Computed properties of ZnPb3 (Pm-3m)

This crystal was derived from Pb (Fm-3m) by replacing 25% of the Pb by Zn in an ordered pattern.

Method
PBEsol: plane-wave DFT (GPAW), gave the structure
MACE-MPA-0: machine-learned potential, relaxed for itself
PBE: plane-wave DFT (VASP), relaxed for itself

Computing times, on virtual CPUs of a shared server
Method | k-points | One run
PBEsol (GPAW) | 7×7×7 | 2.3 min on 2 CPUs
PBE (VASP) | 7×7×7 | not given
r2SCAN (VASP) | 7×7×7 | not given
MACE-MPA-0 | n/a | under 1 s on 1 CPU
One run is the wall time to compute the 4-atom cell from scratch, at fixed geometry with those k-points, plus any analysis of its bands, orbitals and charges, which differs between methods.

A machine-learned potential finds that this structure, once disturbed, distorts and gains at least 35 meV per atom. The density of states is a broadened average over interpolated bands, and can be 20% or more from the value at the Fermi level itself. The orbitals' densities at the program's own Fermi level add up to more than the PBEsol density of states. Two such values in three are over 10% too low, and some by half. PBEsol: This metal's shear constants change too much with the k-mesh or smearing to give.

Properties
Property | PBEsol | MACE-MPA-0 | PBE
Formation energy (eV/atom) | 0.146 | 0.126 | 0.122
Volume per atom (Å³) | 26.73 | 28.47 | 28.65
Bulk modulus (GPa) | n/a | 41 | n/a
Density of states within 0.4 eV of E_F (states/eV per atom) | 0.51 | n/a | 0.53

It has no band gap in PBEsol.

Stability
At 0 K, MACE-MPA-0 finds a vibration that is very soft or unstable. In PBEsol it is unstable against its elements.

Structure
{"space_group": "Pm-3m (No. 221)", "abc_angstrom": [4.746, 4.746, 4.746], "angles": [90, 90, 90], "sites": [["Zn", "1a", 0, 0, 0], ["Pb", "3c", 0, 0.5, 0.5]]}